Relaxed structures: C2H5N3O3

Hydrostatic pressure was applied to C2H5N3O3. The atoms and the lattice relaxed at each pressure.

C2H5N3O3 (Cc), relaxed in r2SCAN+D3(BJ):
{"group": "Cc", "cell": {"a": 9.373, "b": 3.563, "c": 12.643, "beta": 96.13}, "sites": [["C", "4a", 0.3725, 0.3367, 0.3586], ["C", "4a", 0.3923, 0.1524, 0.4681], ["H", "4a", 0.0774, 0.3454, 0.8342], ["H", "4a", 0.1722, 0.118, 0.1179], ["H", "4a", 0.1858, 0.3113, 0.4852], ["H", "4a", 0.275, 0.2096, 0.675], ["H", "4a", 0.412, 0.2664, 0.1607], ["N", "4a", 0.2703, 0.0047, 0.6179], ["N", "4a", 0.2749, 0.1732, 0.5181], ["N", "4a", 0.4859, 0.293, 0.306], ["O", "4a", 0.0054, 0.498, 0.5029], ["O", "4a", 0.2612, 0.4975, 0.8235], ["O", "4a", 0.4845, 0.431, 0.2049]]}

C2H5N3O3 (Cc), relaxed in rVV10:
{"group": "Cc", "cell": {"a": 9.406, "b": 3.603, "c": 12.75, "beta": 96.01}, "sites": [["C", "4a", 0.3729, 0.3413, 0.3587], ["C", "4a", 0.392, 0.1584, 0.468], ["H", "4a", 0.0795, 0.3407, 0.8338], ["H", "4a", 0.1697, 0.1077, 0.1189], ["H", "4a", 0.184, 0.3158, 0.4857], ["H", "4a", 0.2767, 0.2127, 0.6755], ["H", "4a", 0.412, 0.2657, 0.16], ["N", "4a", 0.2696, 0.0082, 0.6182], ["N", "4a", 0.2739, 0.1774, 0.5181], ["N", "4a", 0.4869, 0.2964, 0.3059], ["O", "4a", 0.006, 0.4952, 0.0032], ["O", "4a", 0.2612, 0.4915, 0.8233], ["O", "4a", 0.485, 0.4326, 0.2037]]}

C2H5N3O3 (Cc), relaxed in r2SCAN+rVV10:
{"group": "Cc", "cell": {"a": 9.38, "b": 3.502, "c": 12.616, "beta": 96.2}, "sites": [["C", "4a", 0.3727, 0.335, 0.3586], ["C", "4a", 0.3921, 0.1467, 0.4682], ["H", "4a", 0.0788, 0.3434, 0.8351], ["H", "4a", 0.1721, 0.1367, 0.1171], ["H", "4a", 0.1846, 0.302, 0.4841], ["H", "4a", 0.2726, 0.201, 0.6749], ["H", "4a", 0.4127, 0.2764, 0.161], ["N", "4a", 0.2697, 0.0078, 0.1177], ["N", "4a", 0.2742, 0.1636, 0.5175], ["N", "4a", 0.4871, 0.2973, 0.3068], ["O", "4a", 0.0057, 0.4924, 0.5037], ["O", "4a", 0.2607, 0.4997, 0.8226], ["O", "4a", 0.4863, 0.4404, 0.2058]]}

C2H5N3O3 (Cc), at 1 GPa, relaxed in r2SCAN+D3(BJ):
{"group": "Cc", "cell": {"a": 9.346, "b": 3.451, "c": 12.541, "beta": 96.3}, "sites": [["C", "4a", 0.3729, 0.3379, 0.3584], ["C", "4a", 0.3923, 0.1474, 0.4684], ["H", "4a", 0.0802, 0.3394, 0.8356], ["H", "4a", 0.1713, 0.1451, 0.1169], ["H", "4a", 0.1836, 0.2996, 0.4836], ["H", "4a", 0.2714, 0.1978, 0.6753], ["H", "4a", 0.4127, 0.2821, 0.1607], ["N", "4a", 0.269, 0.0136, 0.1178], ["N", "4a", 0.2736, 0.1602, 0.5173], ["N", "4a", 0.4882, 0.3032, 0.307], ["O", "4a", 0.0066, 0.4941, 0.5048], ["O", "4a", 0.2602, 0.4969, 0.8217], ["O", "4a", 0.4873, 0.4475, 0.2055]]}

C2H5N3O3 (Cc), at 1 GPa, relaxed in rVV10:
{"group": "Cc", "cell": {"a": 9.383, "b": 3.494, "c": 12.641, "beta": 96.19}, "sites": [["C", "4a", 0.3735, 0.3433, 0.3586], ["C", "4a", 0.392, 0.154, 0.4684], ["H", "4a", 0.0821, 0.3346, 0.835], ["H", "4a", 0.169, 0.1351, 0.1177], ["H", "4a", 0.182, 0.3055, 0.4843], ["H", "4a", 0.2727, 0.2003, 0.676], ["H", "4a", 0.4126, 0.2817, 0.16], ["N", "4a", 0.2683, 0.0099, 0.1181], ["N", "4a", 0.2727, 0.1658, 0.5174], ["N", "4a", 0.4892, 0.3071, 0.3069], ["O", "4a", 0.007, 0.4995, 0.0049], ["O", "4a", 0.2605, 0.4898, 0.8216], ["O", "4a", 0.4877, 0.4491, 0.2042]]}

C2H5N3O3 (Cc), at 1 GPa, relaxed in r2SCAN+rVV10:
{"group": "Cc", "cell": {"a": 9.344, "b": 3.411, "c": 12.523, "beta": 96.33}, "sites": [["C", "4a", 0.373, 0.3369, 0.3582], ["C", "4a", 0.3922, 0.1444, 0.4685], ["H", "4a", 0.0814, 0.3371, 0.8361], ["H", "4a", 0.1711, 0.1558, 0.1168], ["H", "4a", 0.1827, 0.2941, 0.4829], ["H", "4a", 0.2703, 0.1934, 0.6753], ["H", "4a", 0.4128, 0.2882, 0.1609], ["N", "4a", 0.2687, 0.021, 0.1178], ["N", "4a", 0.2731, 0.1546, 0.517], ["N", "4a", 0.489, 0.3066, 0.3075], ["O", "4a", 0.0069, 0.4912, 0.5053], ["O", "4a", 0.2598, 0.499, 0.821], ["O", "4a", 0.4883, 0.4536, 0.2059]]}

C2H5N3O3 (Cc), at 2 GPa, relaxed in r2SCAN+D3(BJ):
{"group": "Cc", "cell": {"a": 9.311, "b": 3.374, "c": 12.462, "beta": 96.41}, "sites": [["C", "4a", 0.3732, 0.3382, 0.3581], ["C", "4a", 0.3923, 0.1439, 0.4686], ["H", "4a", 0.0826, 0.3336, 0.8364], ["H", "4a", 0.1707, 0.1636, 0.1167], ["H", "4a", 0.1818, 0.2907, 0.4826], ["H", "4a", 0.2695, 0.1895, 0.6757], ["H", "4a", 0.4125, 0.2935, 0.1607], ["N", "4a", 0.2683, 0.0266, 0.1179], ["N", "4a", 0.2726, 0.1507, 0.5168], ["N", "4a", 0.4899, 0.3112, 0.3076], ["O", "4a", 0.0077, 0.4916, 0.506], ["O", "4a", 0.2592, 0.4983, 0.8202], ["O", "4a", 0.4891, 0.4593, 0.2057]]}

C2H5N3O3 (Cc), at 2 GPa, relaxed in rVV10:
{"group": "Cc", "cell": {"a": 9.354, "b": 3.416, "c": 12.558, "beta": 96.31}, "sites": [["C", "4a", 0.3737, 0.3438, 0.3583], ["C", "4a", 0.3921, 0.1505, 0.4685], ["H", "4a", 0.0843, 0.329, 0.8359], ["H", "4a", 0.1684, 0.1541, 0.1172], ["H", "4a", 0.1804, 0.2968, 0.4833], ["H", "4a", 0.2705, 0.1919, 0.6764], ["H", "4a", 0.4126, 0.2931, 0.16], ["N", "4a", 0.2676, 0.0231, 0.1182], ["N", "4a", 0.2718, 0.1562, 0.5169], ["N", "4a", 0.4908, 0.3153, 0.3076], ["O", "4a", 0.008, 0.4979, 0.5062], ["O", "4a", 0.2596, 0.4909, 0.8201], ["O", "4a", 0.4895, 0.4611, 0.2045]]}

C2H5N3O3 (Cc), at 2 GPa, relaxed in r2SCAN+rVV10:
{"group": "Cc", "cell": {"a": 9.309, "b": 3.341, "c": 12.452, "beta": 96.41}, "sites": [["C", "4a", 0.3733, 0.3378, 0.358], ["C", "4a", 0.3923, 0.1424, 0.4687], ["H", "4a", 0.0835, 0.3323, 0.8367], ["H", "4a", 0.1704, 0.1702, 0.1168], ["H", "4a", 0.181, 0.2875, 0.4821], ["H", "4a", 0.2689, 0.1878, 0.6757], ["H", "4a", 0.4126, 0.2972, 0.1608], ["N", "4a", 0.2681, 0.0311, 0.1179], ["N", "4a", 0.2722, 0.1472, 0.5165], ["N", "4a", 0.4905, 0.3134, 0.3079], ["O", "4a", 0.0079, 0.4904, 0.5065], ["O", "4a", 0.2589, 0.4993, 0.8196], ["O", "4a", 0.4898, 0.4635, 0.2059]]}

C2H5N3O3 (Cc), at 3 GPa, relaxed in r2SCAN+D3(BJ):
{"group": "Cc", "cell": {"a": 9.28, "b": 3.315, "c": 12.394, "beta": 96.49}, "sites": [["C", "4a", 0.3734, 0.3398, 0.3578], ["C", "4a", 0.3924, 0.1426, 0.4688], ["H", "4a", 0.0843, 0.3297, 0.8369], ["H", "4a", 0.17, 0.1755, 0.1168], ["H", "4a", 0.1804, 0.2855, 0.4818], ["H", "4a", 0.2683, 0.1855, 0.6761], ["H", "4a", 0.4125, 0.3008, 0.1605], ["N", "4a", 0.2678, 0.0347, 0.1181], ["N", "4a", 0.2718, 0.1446, 0.5164], ["N", "4a", 0.4911, 0.3176, 0.308], ["O", "4a", 0.0086, 0.4911, 0.5071], ["O", "4a", 0.2586, 0.4971, 0.8191], ["O", "4a", 0.4903, 0.468, 0.2056]]}

C2H5N3O3 (Cc), at 3 GPa, relaxed in rVV10:
{"group": "Cc", "cell": {"a": 9.328, "b": 3.356, "c": 12.489, "beta": 96.4}, "sites": [["C", "4a", 0.3739, 0.3444, 0.3581], ["C", "4a", 0.3921, 0.1481, 0.4687], ["H", "4a", 0.086, 0.3254, 0.8365], ["H", "4a", 0.1679, 0.1679, 0.1172], ["H", "4a", 0.179, 0.2903, 0.4825], ["H", "4a", 0.2692, 0.1864, 0.6768], ["H", "4a", 0.4125, 0.3014, 0.1599], ["N", "4a", 0.2671, 0.0327, 0.1183], ["N", "4a", 0.2711, 0.149, 0.5165], ["N", "4a", 0.4921, 0.3213, 0.308], ["O", "4a", 0.0088, 0.4964, 0.5073], ["O", "4a", 0.2589, 0.491, 0.819], ["O", "4a", 0.4909, 0.47, 0.2046]]}

C2H5N3O3 (Cc), at 3 GPa, relaxed in r2SCAN+rVV10:
{"group": "Cc", "cell": {"a": 9.278, "b": 3.287, "c": 12.388, "beta": 96.49}, "sites": [["C", "4a", 0.3734, 0.3388, 0.3577], ["C", "4a", 0.3923, 0.1411, 0.4688], ["H", "4a", 0.0851, 0.3282, 0.8372], ["H", "4a", 0.1698, 0.1807, 0.1169], ["H", "4a", 0.1797, 0.2828, 0.4814], ["H", "4a", 0.268, 0.1844, 0.6761], ["H", "4a", 0.4124, 0.3038, 0.1606], ["N", "4a", 0.2676, 0.0385, 0.1181], ["N", "4a", 0.2715, 0.1417, 0.5162], ["N", "4a", 0.4916, 0.3194, 0.3082], ["O", "4a", 0.0087, 0.49, 0.5075], ["O", "4a", 0.2582, 0.4991, 0.8185], ["O", "4a", 0.4909, 0.4714, 0.2058]]}

C2H5N3O3 (Cc), at 4 GPa, relaxed in r2SCAN+D3(BJ):
{"group": "Cc", "cell": {"a": 9.25, "b": 3.266, "c": 12.34, "beta": 96.57}, "sites": [["C", "4a", 0.3735, 0.3395, 0.3576], ["C", "4a", 0.3924, 0.1406, 0.4689], ["H", "4a", 0.0859, 0.3259, 0.8375], ["H", "4a", 0.1695, 0.1855, 0.117], ["H", "4a", 0.1792, 0.2805, 0.4812], ["H", "4a", 0.2676, 0.1819, 0.6764], ["H", "4a", 0.4122, 0.3071, 0.1605], ["N", "4a", 0.2675, 0.042, 0.1182], ["N", "4a", 0.2712, 0.1389, 0.5161], ["N", "4a", 0.4921, 0.3226, 0.3084], ["O", "4a", 0.0093, 0.4899, 0.5079], ["O", "4a", 0.2578, 0.4992, 0.8179], ["O", "4a", 0.4913, 0.475, 0.2056]]}

C2H5N3O3 (Cc), at 4 GPa, relaxed in rVV10:
{"group": "Cc", "cell": {"a": 9.3, "b": 3.305, "c": 12.432, "beta": 96.49}, "sites": [["C", "4a", 0.374, 0.3444, 0.3578], ["C", "4a", 0.3921, 0.146, 0.4688], ["H", "4a", 0.0875, 0.3221, 0.837], ["H", "4a", 0.1675, 0.1787, 0.1173], ["H", "4a", 0.1778, 0.2848, 0.4817], ["H", "4a", 0.2682, 0.1826, 0.677], ["H", "4a", 0.4124, 0.308, 0.1598], ["N", "4a", 0.2667, 0.0403, 0.1184], ["N", "4a", 0.2704, 0.1428, 0.5161], ["N", "4a", 0.4931, 0.3265, 0.3084], ["O", "4a", 0.0095, 0.4952, 0.5082], ["O", "4a", 0.2581, 0.4924, 0.8178], ["O", "4a", 0.492, 0.4777, 0.2046]]}

C2H5N3O3 (Cc), at 4 GPa, relaxed in r2SCAN+rVV10:
{"group": "Cc", "cell": {"a": 9.249, "b": 3.242, "c": 12.335, "beta": 96.55}, "sites": [["C", "4a", 0.3735, 0.3392, 0.3574], ["C", "4a", 0.3924, 0.1398, 0.4689], ["H", "4a", 0.0866, 0.3244, 0.8377], ["H", "4a", 0.1693, 0.1899, 0.1171], ["H", "4a", 0.1786, 0.2783, 0.4808], ["H", "4a", 0.2673, 0.1813, 0.6764], ["H", "4a", 0.4122, 0.3096, 0.1605], ["N", "4a", 0.2673, 0.045, 0.1183], ["N", "4a", 0.2709, 0.1365, 0.5159], ["N", "4a", 0.4925, 0.3246, 0.3085], ["O", "4a", 0.0095, 0.4894, 0.5083], ["O", "4a", 0.2575, 0.4997, 0.3175], ["O", "4a", 0.4918, 0.4782, 0.2057]]}
